Monoclinic Mo5S7SeTe2 from first principles

The starting structure is that of MoS2 (R3m), with 1/10 of the S replaced by Se and 1/5 of the S replaced by Te in one ordered arrangement.

The geometry is from r2SCAN+D3(BJ) (our DFT code, 500 eV cutoff) under symmetry constraints. Single-point runs followed with the hybrid HSE06+D3(BJ) (our DFT code). Values from rVV10 (our DFT code) follow a separate relaxation.

Computing times, on virtual CPUs of a shared AMD EPYC server
Method | k-points | One run
r2SCAN+D3(BJ) (our DFT code) | 8×8×8 | 2.3 min on 6 CPUs
r2SCAN+D3(BJ) (VASP) | 8×8×8 | not given
rVV10 (our DFT code) | 8×8×8 | 1.9 min on 4 CPUs
r2SCAN+rVV10+SOC (our DFT code) | 8×8×8 | 3 min on 12 CPUs
HSE06+D3(BJ) (our DFT code) | 5×5×5 | 1.9 min on 8 CPUs
HISS (our DFT code) | 5×5×5 | 1.7 min on 8 CPUs
One run is the wall time to compute the 15-atom cell from scratch, at fixed geometry with those k-points, plus any analysis of its bands, orbitals and charges, which differs between methods. Semilocal runs correct the energies, forces and stresses of HSE06+D3(BJ) (our DFT code) and HISS (our DFT code) for a coarse k-mesh, and a single run's time leaves them out.

Spin-orbit coupling is left out of the properties listed below, though the crystal holds Te. The formation energy's elemental references include the S8 molecule. The HSE06+D3(BJ) k-mesh is coarse, which can put its gap about 0.05 eV off.

The crystal is monoclinic (Cm). Its primitive cell in extended XYZ format, in Å:
15
Lattice="0 -3.2553 0 -6.5613 1.6276 0.043 -1.8491 1.6276 -13.877" pbc="T T T"
S -2.983 1.628 -11.925
S -6.385 1.628 -9.304
S -5.95 0 -6.592
S -2.444 -1.628 -6.204
S -5.568 1.628 -3.894
S -5.085 0 -1.193
S -1.562 -1.628 -0.717
Se -2.186 0 -3.434
Mo -6.454 -1.628 -0.049
Mo -7.999 1.628 -11.068
Mo -1.181 -1.628 -8.238
Mo -0.793 0 -5.535
Mo -6.92 0 -2.739
Te -6.172 0 -12.237
Te -3.2 0 -9.031

Property | Method and value
Band gap (eV) | r2SCAN+D3(BJ) gives 0.90, HSE06+D3(BJ) gives 1.29, rVV10 gives 0.72
Formation energy (eV/atom) | r2SCAN+D3(BJ) gives −0.870, rVV10 gives −0.764
Volume per atom (Å³) | r2SCAN+D3(BJ) gives 19.78, rVV10 gives 20.49
Bulk modulus (GPa) | rVV10 gives 51

In r2SCAN+D3(BJ) the gap is indirect; the valence edge is mainly Mo d.

At 0 K, rVV10 finds no imaginary vibration at the zone centre.